Relaxed structures: K3NaNb4O12

Biaxial strain was applied to K3NaNb4O12 in the (111) plane. Positive strain is tensile. The atoms and the rest of the lattice relaxed, so that the only stress is the imposed one.

K3NaNb4O12 (Im-3m), unstable to distortion according to a learned potential, relaxed in r2SCAN (VASP):
{"group": "Im-3m", "cell": {"a": 7.968}, "sites": [["K", "6b", 0, 0, 0.5], ["Na", "2a", 0, 0, 0], ["Nb", "8c", 0.25, 0.25, 0.25], ["O", "24h", 0, 0.2489, 0.2489]]}

K3NaNb4O12 (Im-3m), -1.2% biaxial strain in the (111) plane, relaxed in r2SCAN (VASP):
{"group": "R-3m", "cell": {"a": 11.134, "c": 6.97}, "sites": [["K", "9e", 0, 0.5, 0], ["Na", "3a", 0, 0, 0], ["Nb", "3b", 0, 0, 0.5], ["Nb", "9d", 0, 0.5, 0.5], ["O", "18f", 0, 0.2485, 0], ["O", "18h", 0.083, 0.1661, 0.6678]]}

K3NaNb4O12 (Im-3m), -1.2% biaxial strain in the (111) plane, relaxed in PBEsol (VASP):
{"group": "R-3m", "cell": {"a": 11.108, "c": 6.957}, "sites": [["K", "9e", 0, 0.5, 0], ["Na", "3a", 0, 0, 0], ["Nb", "3b", 0, 0, 0.5], ["Nb", "9d", 0, 0.5, 0.5], ["O", "18f", 0, 0.2487, 0], ["O", "18h", 0.0831, 0.1662, 0.6677]]}

K3NaNb4O12 (Im-3m), -2.4% biaxial strain in the (111) plane, relaxed in r2SCAN (VASP):
{"group": "R-3m", "cell": {"a": 10.999, "c": 7.043}, "sites": [["K", "9e", 0, 0.5, 0], ["Na", "3a", 0, 0, 0], ["Nb", "3b", 0, 0, 0.5], ["Nb", "9d", 0, 0.5, 0.5], ["O", "18f", 0, 0.2482, 0], ["O", "18h", 0.0831, 0.1663, 0.6675]]}

K3NaNb4O12 (Im-3m), -2.4% biaxial strain in the (111) plane, relaxed in PBEsol (VASP):
{"group": "R-3m", "cell": {"a": 10.974, "c": 7.032}, "sites": [["K", "9e", 0, 0.5, 0], ["Na", "3a", 0, 0, 0], ["Nb", "3b", 0, 0, 0.5], ["Nb", "9d", 0, 0.5, 0.5], ["O", "18f", 0, 0.2483, 0], ["O", "18h", 0.0832, 0.1663, 0.6674]]}

K3NaNb4O12 (Im-3m), -3.6% biaxial strain in the (111) plane, relaxed in r2SCAN (VASP):
{"group": "R-3m", "cell": {"a": 10.863, "c": 7.119}, "sites": [["K", "9e", 0, 0.5, 0], ["Na", "3a", 0, 0, 0], ["Nb", "3b", 0, 0, 0.5], ["Nb", "9d", 0, 0.5, 0.5], ["O", "18f", 0, 0.2478, 0], ["O", "18h", 0.0832, 0.1664, 0.6672]]}

K3NaNb4O12 (Im-3m), -3.6% biaxial strain in the (111) plane, relaxed in PBEsol (VASP):
{"group": "R-3m", "cell": {"a": 10.839, "c": 7.11}, "sites": [["K", "9e", 0, 0.5, 0], ["Na", "3a", 0, 0, 0], ["Nb", "3b", 0, 0, 0.5], ["Nb", "9d", 0, 0.5, 0.5], ["O", "18f", 0, 0.2479, 0], ["O", "18h", 0.0832, 0.1665, 0.6671]]}

K3NaNb4O12 (Im-3m), -3.6% biaxial strain in the (111) plane, other dimensions held, relaxed in r2SCAN (VASP):
{"group": "R-3m", "cell": {"a": 10.863, "c": 6.901}, "sites": [["K", "9e", 0, 0.5, 0], ["Na", "3a", 0, 0, 0], ["Nb", "3b", 0, 0, 0.5], ["Nb", "9d", 0, 0.5, 0.5], ["O", "18f", 0, 0.248, 0], ["O", "18h", 0.0831, 0.1661, 0.6678]]}

K3NaNb4O12 (Im-3m), -3.6% biaxial strain in the (111) plane, other dimensions held, relaxed in PBEsol (VASP):
{"group": "R-3m", "cell": {"a": 10.839, "c": 6.885}, "sites": [["K", "9e", 0, 0.5, 0], ["Na", "3a", 0, 0, 0], ["Nb", "3b", 0, 0, 0.5], ["Nb", "9d", 0, 0.5, 0.5], ["O", "18f", 0, 0.2482, 0], ["O", "18h", 0.0831, 0.1662, 0.6676]]}
